Relaxed structures: CaSnS2

In CaSnS2, one Sn atom in 8 was replaced by Ge or Pb. All runs used one cell of 32 atoms, in which the atoms and the lattice relaxed.

CaSnS2 (P4/nmm), relaxed in HSE06:
{"group": "P4/nmm", "origin": 2, "cell": {"a": 4.075, "c": 11.618}, "sites": [["Ca", "2c", 0.25, 0.25, 0.876], ["S", "2c", 0.25, 0.25, 0.1231], ["S", "2c", 0.25, 0.25, 0.6361], ["Sn", "2c", 0.25, 0.25, 0.3684]]}

Ge substituting for Sn in CaSnS2 (P4/nmm), 1 in 8, relaxed in HSE06:
{"group": "I4mm", "cell": {"a": 8.114, "c": 23.134}, "sites": [["Ca", "2a", 0, 0, 0.4364], ["Ca", "2a", 0, 0, 0.9359], ["Ca", "4b", 0, 0.5, 0.4369], ["Ca", "8c", 0.2493, 0.2493, 0.5616], ["Ge", "2a", 0, 0, 0.1766], ["S", "2a", 0, 0, 0.0655], ["S", "2a", 0, 0, 0.3153], ["S", "2a", 0, 0, 0.5612], ["S", "2a", 0, 0, 0.8148], ["S", "4b", 0, 0.5, 0.0607], ["S", "4b", 0, 0.5, 0.3157], ["S", "8c", 0.2436, 0.2436, 0.182], ["S", "8c", 0.2493, 0.2493, 0.9382], ["Sn", "2a", 0, 0, 0.6846], ["Sn", "4b", 0, 0.5, 0.1841], ["Sn", "8c", 0.2479, 0.2479, 0.3127]]}

Ge substituting for Sn in CaSnS2 (P4/nmm), 1 in 8, relaxed in PBEsol:
{"group": "I4mm", "cell": {"a": 8.019, "c": 22.79}, "sites": [["Ca", "2a", 0, 0, 0.4356], ["Ca", "2a", 0, 0, 0.9371], ["Ca", "4b", 0, 0.5, 0.4366], ["Ca", "8c", 0.25, 0.25, 0.5619], ["Ge", "2a", 0, 0, 0.1818], ["S", "2a", 0, 0, 0.0649], ["S", "2a", 0, 0, 0.3105], ["S", "2a", 0, 0, 0.5605], ["S", "2a", 0, 0, 0.8133], ["S", "4b", 0, 0.5, 0.0604], ["S", "4b", 0, 0.5, 0.3135], ["S", "8c", 0.243, 0.243, 0.1842], ["S", "8c", 0.2497, 0.2497, 0.9381], ["Sn", "2a", 0, 0, 0.6856], ["Sn", "4b", 0, 0.5, 0.1851], ["Sn", "8c", 0.2487, 0.2487, 0.3113]]}

Ge substituting for Sn in CaSnS2 (P4/nmm), 1 in 8, relaxed in r2SCAN:
{"group": "I4mm", "cell": {"a": 8.112, "c": 23.108}, "sites": [["Ca", "2a", 0, 0, 0.4365], ["Ca", "2a", 0, 0, 0.9361], ["Ca", "4b", 0, 0.5, 0.4369], ["Ca", "8c", 0.2492, 0.2492, 0.5616], ["Ge", "2a", 0, 0, 0.1768], ["S", "2a", 0, 0, 0.0652], ["S", "2a", 0, 0, 0.3149], ["S", "2a", 0, 0, 0.561], ["S", "2a", 0, 0, 0.8145], ["S", "4b", 0, 0.5, 0.0607], ["S", "4b", 0, 0.5, 0.3154], ["S", "8c", 0.2438, 0.2438, 0.1823], ["S", "8c", 0.2494, 0.2494, 0.9383], ["Sn", "2a", 0, 0, 0.6851], ["Sn", "4b", 0, 0.5, 0.1844], ["Sn", "8c", 0.2478, 0.2478, 0.3123]]}

Pb substituting for Sn in CaSnS2 (P4/nmm), 1 in 8, relaxed in HSE06:
{"group": "I4mm", "cell": {"a": 8.165, "c": 23.277}, "sites": [["Ca", "2a", 0, 0, 0.437], ["Ca", "2a", 0, 0, 0.937], ["Ca", "4b", 0, 0.5, 0.4369], ["Ca", "8c", 0.2496, 0.2496, 0.0607], ["Pb", "2a", 0, 0, 0.1856], ["S", "2a", 0, 0, 0.0584], ["S", "2a", 0, 0, 0.3174], ["S", "2a", 0, 0, 0.56], ["S", "2a", 0, 0, 0.8175], ["S", "4b", 0, 0.5, 0.0602], ["S", "4b", 0, 0.5, 0.3173], ["S", "8c", 0.2471, 0.2471, 0.6803], ["S", "8c", 0.2498, 0.2498, 0.437], ["Sn", "2a", 0, 0, 0.6827], ["Sn", "4b", 0, 0.5, 0.1825], ["Sn", "8c", 0.2491, 0.2491, 0.8153]]}

Pb substituting for Sn in CaSnS2 (P4/nmm), 1 in 8, relaxed in PBEsol:
{"group": "I4mm", "cell": {"a": 8.076, "c": 22.915}, "sites": [["Ca", "2a", 0, 0, 0.437], ["Ca", "2a", 0, 0, 0.9365], ["Ca", "4b", 0, 0.5, 0.4365], ["Ca", "8c", 0.2499, 0.2499, 0.061], ["Pb", "2a", 0, 0, 0.186], ["S", "2a", 0, 0, 0.0585], ["S", "2a", 0, 0, 0.3157], ["S", "2a", 0, 0, 0.5602], ["S", "2a", 0, 0, 0.8145], ["S", "4b", 0, 0.5, 0.0601], ["S", "4b", 0, 0.5, 0.3143], ["S", "8c", 0.2467, 0.2467, 0.6832], ["S", "8c", 0.2499, 0.2499, 0.4373], ["Sn", "2a", 0, 0, 0.6849], ["Sn", "4b", 0, 0.5, 0.1847], ["Sn", "8c", 0.2496, 0.2496, 0.8132]]}

Pb substituting for Sn in CaSnS2 (P4/nmm), 1 in 8, relaxed in r2SCAN:
{"group": "I4mm", "cell": {"a": 8.165, "c": 23.252}, "sites": [["Ca", "2a", 0, 0, 0.4371], ["Ca", "2a", 0, 0, 0.9371], ["Ca", "4b", 0, 0.5, 0.4369], ["Ca", "8c", 0.2496, 0.2496, 0.0606], ["Pb", "2a", 0, 0, 0.1862], ["S", "2a", 0, 0, 0.0584], ["S", "2a", 0, 0, 0.3173], ["S", "2a", 0, 0, 0.56], ["S", "2a", 0, 0, 0.8171], ["S", "4b", 0, 0.5, 0.0602], ["S", "4b", 0, 0.5, 0.317], ["S", "8c", 0.2469, 0.2469, 0.6806], ["S", "8c", 0.2498, 0.2498, 0.437], ["Sn", "2a", 0, 0, 0.6831], ["Sn", "4b", 0, 0.5, 0.1829], ["Sn", "8c", 0.2491, 0.2491, 0.8149]]}
